Relaxed structures: Sc4SbTe3

In Sc4SbTe3, a fraction x of the Sb atoms was replaced by Bi. Every composition used one cell of 16 atoms with 2 of these sites, and the atoms and the lattice relaxed.

Sc4SbTe3 (Cmmm), relaxed in r2SCAN (VASP):
{"group": "Cmmm", "cell": {"a": 8.351, "b": 11.799, "c": 4.164}, "sites": [["Sb", "2a", 0, 0, 0], ["Sc", "4h", 0.2389, 0, 0.5], ["Sc", "4i", 0, 0.2435, 0], ["Te", "2b", 0, 0.5, 0], ["Te", "4f", 0.25, 0.25, 0.5]]}

Sc8BiSbTe6 (Immm), relaxed in PBEsol (VASP):
{"group": "Immm", "cell": {"a": 8.234, "b": 8.247, "c": 11.655}, "sites": [["Bi", "2a", 0, 0, 0], ["Sb", "2d", 0, 0.5, 0], ["Sc", "4i", 0, 0, 0.2516], ["Sc", "4j", 0, 0.5, 0.2448], ["Sc", "8n", 0.2465, 0.2559, 0], ["Te", "2b", 0, 0.5, 0.5], ["Te", "2c", 0, 0, 0.5], ["Te", "8k", 0.25, 0.25, 0.25]]}
